Relaxed structures: Cd6S5Te

The amount of Li in Cd6S5Te was varied, by putting it in place of one Cd atom (site 4 of 6) in cells of 48 and 12 atoms. In each cell the atoms and the lattice relaxed.

Li substituting for Cd (site 4 of 6) in Cd6S5Te (P3m1), 4.17% Li, spin-polarized, relaxed in PBEsol (GPAW):
{"group": "P3m1", "cell": {"a": 8.324, "c": 20.598}, "sites": [["Cd", "1a", 0, 0, 0.0197], ["Cd", "1a", 0, 0, 0.6545], ["Cd", "1c", "2/3", "1/3", 0.1809], ["Cd", "1c", "2/3", "1/3", 0.4936], ["Cd", "1c", "2/3", "1/3", 0.8155], ["Cd", "3d", 0.0002, 0.5001, 0.02], ["Cd", "3d", 0.008, 0.504, 0.3358], ["Cd", "3d", 0.1635, 0.327, 0.4944], ["Cd", "3d", 0.1664, 0.3328, 0.1826], ["Cd", "3d", 0.1667, 0.3335, 0.8152], ["Cd", "3d", 0.5001, 0.0002, 0.6544], ["Li", "1a", 0, 0, 0.3384], ["S", "1a", 0, 0, 0.1383], ["S", "1a", 0, 0, 0.4565], ["S", "1a", 0, 0, 0.7796], ["S", "1c", "2/3", "1/3", 0.3012], ["S", "1c", "2/3", "1/3", 0.6187], ["S", "3d", 0.0005, 0.5003, 0.1388], ["S", "3d", 0.0016, 0.5008, 0.4597], ["S", "3d", 0.1621, 0.3243, 0.3017], ["S", "3d", 0.1667, 0.3334, 0.6195], ["S", "3d", 0.5001, 0.0003, 0.7794], ["Te", "1c", "2/3", "1/3", 0.9538], ["Te", "3d", 0.1668, 0.3335, 0.9535]]}

Li substituting for Cd (site 4 of 6) in Cd6S5Te (P3m1), 16.7% Li, spin-polarized, relaxed in PBEsol (GPAW) (doubtful):
12
Lattice="4.123 0 0 -2.0615 3.5706 0 0 0 20.6817" pbc="T T T"
Cd 2.061 1.19 0.459
S 2.061 1.19 2.881
Cd 0 0 3.862
S 0 0 6.277
Li 2.061 1.19 6.999
S 2.061 1.19 9.437
Cd 0 0 10.169
S 0 0 12.762
Cd 2.061 1.19 13.506
S 2.061 1.19 16.09
Cd 0 0 16.852
Te 0 0 19.708
